Relaxed structures: ScTaSe2Te2

The amount of Bi in ScTaSe2Te2 was varied, by putting it in place of one Te atom (next to 3 Ta) in cells of 24 and 12 atoms. In each cell the atoms and the lattice relaxed.

ScTaSe2Te2 (P3m1), relaxed in PBE+D3(BJ) (GPAW):
{"group": "P3m1", "cell": {"a": 3.559, "c": 13.566}, "sites": [["Sc", "1a", 0, 0, 0.2293], ["Se", "1a", 0, 0, 0.628], ["Se", "1c", "2/3", "1/3", 0.1155], ["Ta", "1c", "2/3", "1/3", 0.7454], ["Te", "1a", 0, 0, 0.8862], ["Te", "1c", "2/3", "1/3", 0.3956]]}

Bi substituting for Te (next to 3 Ta) in ScTaSe2Te2 (P3m1), 12.5% Bi, relaxed in PBE+D3(BJ) (GPAW):
{"group": "P3m1", "cell": {"a": 7.043, "c": 13.681}, "sites": [["Bi", "1a", 0, 0, 0.9175], ["Sc", "1a", 0, 0, 0.2329], ["Sc", "3d", 0.0022, 0.5011, 0.2304], ["Se", "1a", 0, 0, 0.6175], ["Se", "1b", "1/3", "2/3", 0.1145], ["Se", "3d", 0.3331, 0.1666, 0.1166], ["Se", "3d", 0.5037, 0.0073, 0.6277], ["Ta", "1b", "1/3", "2/3", 0.7428], ["Ta", "3d", 0.3152, 0.1576, 0.7413], ["Te", "1b", "1/3", "2/3", 0.3944], ["Te", "3d", 0.003, 0.5015, 0.8832], ["Te", "3d", 0.3353, 0.1677, 0.3943]]}

Bi substituting for Te (next to 3 Ta) in ScTaSe2Te2 (P3m1), 25% Bi, relaxed in PBE+D3(BJ) (GPAW):
12
Lattice="3.5114 0 0 -1.7557 3.041 0 0 0 27.5574" pbc="T T T"
Se 1.756 1.014 1.526
Sc 0 0 3.09
Te 1.756 1.014 5.346
Se 0 0 8.497
Ta 1.756 1.014 10.094
Bi 0 0 12.45
Se 1.756 1.014 15.492
Sc 0 0 17.075
Te 1.756 1.014 19.302
Se 0 0 22.443
Ta 1.756 1.014 24.054
Te 0 0 25.978
